Relaxed structures: RhCo

In strained RhCo, one Co atom in 16 was replaced by Mn or Fe. All runs used one cell of 32 atoms, in which the atoms and the lattice normal to the strained plane relaxed.

RhCo (Amm2), under -1.2% of biaxial strain in the (10-10) plane, spin-polarized, relaxed in PBEsol:
{"group": "Amm2", "cell": {"a": 4.088, "b": 2.588, "c": 4.574}, "sites": [["Co", "2b", 0.5, 0, 0.668], ["Rh", "2a", 0, 0, 0.9986]]}

Mn substituting for Co in RhCo (Amm2), under -1.2% of biaxial strain in the (10-10) plane, 1 in 16, spin-polarized, relaxed in PBEsol:
{"group": "Imm2", "cell": {"a": 8.176, "b": 10.353, "c": 9.15}, "sites": [["Co", "2a", 0, 0, 0.166], ["Co", "2b", 0, 0.5, 0.1657], ["Co", "2b", 0, 0.5, 0.6667], ["Co", "4d", 0, 0.1254, 0.9199], ["Co", "4d", 0, 0.1279, 0.4131], ["Co", "4d", 0, 0.2503, 0.1651], ["Co", "4d", 0, 0.2524, 0.6648], ["Co", "4d", 0, 0.375, 0.9175], ["Co", "4d", 0, 0.3759, 0.4153], ["Mn", "2a", 0, 0, 0.6658], ["Rh", "4c", 0.2469, 0, 0.5007], ["Rh", "4c", 0.2494, 0.5, 0.5008], ["Rh", "8e", 0.2476, 0.1251, 0.7507], ["Rh", "8e", 0.2497, 0.25, 0.5006], ["Rh", "8e", 0.2497, 0.375, 0.7507]]}

Fe substituting for Co in RhCo (Amm2), under -1.2% of biaxial strain in the (10-10) plane, 1 in 16, spin-polarized, relaxed in PBEsol:
{"group": "Imm2", "cell": {"a": 8.176, "b": 10.353, "c": 9.156}, "sites": [["Co", "2a", 0, 0, 0.1656], ["Co", "2b", 0, 0.5, 0.166], ["Co", "2b", 0, 0.5, 0.6664], ["Co", "4d", 0, 0.1254, 0.9179], ["Co", "4d", 0, 0.1262, 0.4143], ["Co", "4d", 0, 0.2495, 0.1651], ["Co", "4d", 0, 0.2512, 0.6657], ["Co", "4d", 0, 0.3744, 0.916], ["Co", "4d", 0, 0.3753, 0.4167], ["Fe", "2a", 0, 0, 0.6658], ["Rh", "4c", 0.2497, 0.5, 0.0003], ["Rh", "4c", 0.25, 0, 0.0006], ["Rh", "8e", 0.2496, 0.3747, 0.251], ["Rh", "8e", 0.2496, 0.2498, 0.5008], ["Rh", "8e", 0.2499, 0.375, 0.7506]]}
